Relaxed structures: TaIrSi

In TaIrSi, one Ir atom in 8 was replaced by Fe, Pd or Pt. All runs used one cell of 24 atoms, in which the atoms and the lattice relaxed.

TaIrSi (Pnma), relaxed in PBEsol (VASP):
{"group": "Pnma", "cell": {"a": 6.369, "b": 3.781, "c": 7.261}, "sites": [["Ir", "4c", 0.1453, 0.75, 0.9355], ["Si", "4c", 0.2327, 0.25, 0.1243], ["Ta", "4c", 0.0244, 0.75, 0.3276]]}

Fe substituting for Ir in TaIrSi (Pnma), 1 in 8, relaxed in PBEsol (VASP):
24
Lattice="-6.3425 3.772 -0.01 6.3425 3.772 0.01 -0.0114 -3.772 -7.2196" pbc="T T T"
Ir 0.911 -0.953 -6.761
Ir 0.911 2.839 -6.761
Si -1.464 -1.007 -6.371
Si -1.464 2.893 -6.371
Ta -3.318 0.943 -5.983
Ta 3.033 0.943 -5.98
Ta -0.185 0.943 -4.852
Ta -0.161 4.715 -4.879
Si 1.685 -0.938 -4.5
Si 1.685 2.824 -4.5
Ir -2.247 2.818 -4.086
Ir 4.096 2.84 -4.076
Ir -4.109 0.943 -3.16
Ir 2.245 0.943 -3.142
Si -1.697 4.715 -2.721
Si -1.699 0.943 -2.635
Ta 0.128 -0.896 -2.334
Ta 0.128 2.782 -2.334
Ta -3.011 2.814 -1.252
Ta 3.331 2.844 -1.242
Si 1.435 0.943 -0.887
Si 1.46 4.715 -0.898
Fe -0.896 0.943 -0.454
Ir -0.934 4.715 -0.457

Pd substituting for Ir in TaIrSi (Pnma), 1 in 8, relaxed in PBEsol (VASP):
24
Lattice="-6.3735 3.7704 0.0123 6.3735 3.7704 -0.0123 0.014 -3.7704 -7.2842" pbc="T T T"
Ir 0.936 -0.947 -6.821
Ir 0.936 2.832 -6.821
Si -1.473 -0.936 -6.361
Si -1.473 2.821 -6.361
Ta -3.339 0.943 -6.014
Ta 3.047 0.943 -6.033
Ta -0.153 0.943 -4.887
Ta -0.151 4.713 -4.868
Si 1.708 -0.939 -4.558
Si 1.708 2.824 -4.558
Ir -2.259 2.829 -4.105
Ir 4.115 2.826 -4.117
Ir -4.116 0.943 -3.165
Ir 2.27 0.943 -3.177
Si -1.698 0.943 -2.741
Si -1.694 4.713 -2.73
Ta 0.173 -0.951 -2.401
Ta 0.173 2.837 -2.401
Ta -3.028 2.835 -1.257
Ta 3.346 2.821 -1.27
Si 1.504 0.943 -0.914
Si 1.495 4.713 -0.906
Pd -0.935 0.943 -0.468
Ir -0.924 4.713 -0.475

Pt substituting for Ir in TaIrSi (Pnma), 1 in 8, relaxed in PBEsol (VASP):
24
Lattice="-6.3773 3.7745 0.0097 6.3773 3.7745 -0.0097 0.011 -3.7745 -7.2815" pbc="T T T"
Ir 0.931 -0.948 -6.816
Ir 0.931 2.835 -6.816
Si -1.48 -0.928 -6.355
Si -1.48 2.815 -6.355
Ta -3.344 0.944 -6.016
Ta 3.04 0.944 -6.034
Ta -0.147 0.944 -4.887
Ta -0.152 4.718 -4.869
Si 1.71 -0.943 -4.554
Si 1.71 2.83 -4.554
Ir -2.261 2.836 -4.104
Ir 4.117 2.826 -4.114
Ir -4.111 0.944 -3.161
Ir 2.268 0.944 -3.172
Si -1.698 0.944 -2.758
Si -1.699 4.718 -2.727
Ta 0.173 -0.96 -2.402
Ta 0.173 2.848 -2.402
Ta -3.031 2.835 -1.251
Ta 3.346 2.827 -1.261
Si 1.51 0.944 -0.912
Si 1.492 4.718 -0.905
Pt -0.939 0.944 -0.48
Ir -0.925 4.718 -0.472
